Relaxed structures: Ta2Ru

One point defect at a time was put into Ta2Ru: Ru-on-Ta antisite (next to 6 Ru and 8 Ta); Ta vacancy (next to 4 Ru and 10 Ta). The perfect cell has 36 atoms. Its lattice was held, and the atoms relaxed.

A neutral Ru-on-Ta antisite (next to 6 Ru and 8 Ta) in Ta2Ru (Cmcm), 36-atom cell, relaxed in r2SCAN:
{"group": "Imm2", "cell": {"a": 9.117, "b": 9.514, "c": 13.62}, "sites": [["Ru", "2a", 0, 0, 0.206], ["Ru", "2b", 0, 0.5, 0.0229], ["Ru", "2b", 0, 0.5, 0.7078], ["Ru", "4c", 0.248, 0, 0.0444], ["Ru", "4d", 0, 0.1659, 0.7064], ["Ru", "4d", 0, 0.3283, 0.2077], ["Ru", "8e", 0.2439, 0.1744, 0.5458], ["Ta", "2a", 0, 0, 0.5466], ["Ta", "2a", 0, 0, 0.8712], ["Ta", "2b", 0, 0.5, 0.3709], ["Ta", "4c", 0.2399, 0.5, 0.2004], ["Ta", "4c", 0.2498, 0, 0.382], ["Ta", "4d", 0, 0.1669, 0.3728], ["Ta", "4d", 0, 0.1714, 0.0448], ["Ta", "4d", 0, 0.3331, 0.8737], ["Ta", "4d", 0, 0.3355, 0.5448], ["Ta", "8e", 0.2493, 0.3339, 0.7073], ["Ta", "8e", 0.2495, 0.1654, 0.877]]}

A neutral Ru-on-Ta antisite (next to 6 Ru and 8 Ta) in Ta2Ru (Cmcm), 36-atom cell, relaxed in PBEsol:
{"group": "Imm2", "cell": {"a": 9.07, "b": 9.477, "c": 13.516}, "sites": [["Ru", "2a", 0, 0, 0.2069], ["Ru", "2b", 0, 0.5, 0.0297], ["Ru", "2b", 0, 0.5, 0.7088], ["Ru", "4c", 0.2474, 0, 0.0434], ["Ru", "4d", 0, 0.1665, 0.7063], ["Ru", "4d", 0, 0.3257, 0.2081], ["Ru", "8e", 0.2443, 0.1769, 0.5449], ["Ta", "2a", 0, 0, 0.5473], ["Ta", "2a", 0, 0, 0.8702], ["Ta", "2b", 0, 0.5, 0.37], ["Ta", "4c", 0.238, 0.5, 0.1981], ["Ta", "4c", 0.2496, 0.5, 0.883], ["Ta", "4d", 0, 0.1666, 0.3737], ["Ta", "4d", 0, 0.1707, 0.0449], ["Ta", "4d", 0, 0.3337, 0.8745], ["Ta", "4d", 0, 0.3363, 0.5447], ["Ta", "8e", 0.249, 0.3344, 0.7073], ["Ta", "8e", 0.2492, 0.1651, 0.8762]]}

A neutral Ta vacancy (next to 4 Ru and 10 Ta) in Ta2Ru (Cmcm), 36-atom cell, relaxed in r2SCAN:
{"group": "Imm2", "cell": {"a": 9.117, "b": 9.514, "c": 13.62}, "sites": [["Ru", "2a", 0, 0, 0.706], ["Ru", "2b", 0, 0.5, 0.2072], ["Ru", "4c", 0.2486, 0.5, 0.0456], ["Ru", "4d", 0, 0.1655, 0.2046], ["Ru", "4d", 0, 0.3309, 0.7031], ["Ru", "8e", 0.2468, 0.1671, 0.0438], ["Ta", "2a", 0, 0, 0.0434], ["Ta", "2a", 0, 0, 0.3711], ["Ta", "2b", 0, 0.5, 0.5441], ["Ta", "4c", 0.2453, 0.5, 0.705], ["Ta", "4c", 0.249, 0.5, 0.3795], ["Ta", "4d", 0, 0.1679, 0.5459], ["Ta", "4d", 0, 0.168, 0.8714], ["Ta", "4d", 0, 0.3314, 0.3725], ["Ta", "4d", 0, 0.3381, 0.0398], ["Ta", "8e", 0.2431, 0.34, 0.8788], ["Ta", "8e", 0.249, 0.332, 0.2077]]}

A neutral Ta vacancy (next to 4 Ru and 10 Ta) in Ta2Ru (Cmcm), 36-atom cell, relaxed in PBEsol:
{"group": "Imm2", "cell": {"a": 9.07, "b": 9.477, "c": 13.516}, "sites": [["Ru", "2a", 0, 0, 0.7064], ["Ru", "2b", 0, 0.5, 0.2072], ["Ru", "4c", 0.2495, 0.5, 0.0455], ["Ru", "4d", 0, 0.1653, 0.2047], ["Ru", "4d", 0, 0.3311, 0.7038], ["Ru", "8e", 0.2464, 0.1673, 0.0434], ["Ta", "2a", 0, 0, 0.0436], ["Ta", "2a", 0, 0, 0.3711], ["Ta", "2b", 0, 0.5, 0.5444], ["Ta", "4c", 0.2451, 0.5, 0.7048], ["Ta", "4c", 0.249, 0.5, 0.3793], ["Ta", "4d", 0, 0.1679, 0.8716], ["Ta", "4d", 0, 0.168, 0.5459], ["Ta", "4d", 0, 0.3314, 0.3724], ["Ta", "4d", 0, 0.3385, 0.0403], ["Ta", "8e", 0.2433, 0.3396, 0.8788], ["Ta", "8e", 0.2491, 0.3319, 0.2073]]}
